Tetragonal Mn3Zn2Tl from first principles

Mn3Zn2Tl was derived from Mn3Zn2Al (P4/mmm; itself made from MnZn by substitution) by replacing Al by Tl.

How was it computed?
Structure relaxed by PBE in the program VASP. Also run on that structure: r2SCAN (GPAW). Relaxed separately: the machine-learned potential PET-OMat-S.

Computing times, on virtual CPUs of a shared server
Method | k-points | One run
PBE (VASP) | 13×13×3 | not given
r2SCAN (GPAW) | 13×13×3 | 5.1 min on 6 CPUs
PET-OMat-S | n/a | under 1 s on 1 CPU
One run is the wall time to compute the 6-atom cell from scratch, at fixed geometry with those k-points, plus any analysis of its bands, orbitals and charges, which differs between methods.

The cell's proportions changed by 25% as it relaxed. The density of states is a broadened average over interpolated bands, and can be 20% or more from the value at the Fermi level itself. The formation energy's elemental references include antiferromagnetic fcc Mn. Bulk Mn3Zn2Tl was computed with parallel spins. At its relaxed geometry under PBE, the lower of two antiparallel starts ends within 15 meV per magnetic atom, so the true order is left open.

Where are the atoms?
The crystal is tetragonal (P4/mmm). Its primitive cell in POSCAR format:
Mn3Zn2Tl
1.0
3.1265 0 0
0 3.1265 0
0 0 9.7315
Tl Mn Zn
1 3 2
Direct
0.5 0.5 0.5
0 0 0.7034
0 0 0.2966
0 0 0
0.5 0.5 0.1464
0.5 0.5 0.8536

What does the calculation predict?
Property | PBE | PET-OMat-S | r2SCAN
Formation energy (eV/atom) | 0.237 | 0.217 | n/a
Spin moment per atom (μB) | 1.72 | n/a | 1.93
Volume per atom (Å³) | 15.85 | 15.83 | n/a
Bulk modulus (GPa) | n/a | 63 | n/a
Density of states at E_F (states/eV per atom) | 0.68 | n/a | 0.45

It has no band gap in PBE, and the states at the Fermi level are mainly Mn d.

What is known of its stability?
At 0 K, PET-OMat-S finds a vibration that is very soft or unstable. In PBE it is unstable against its elements.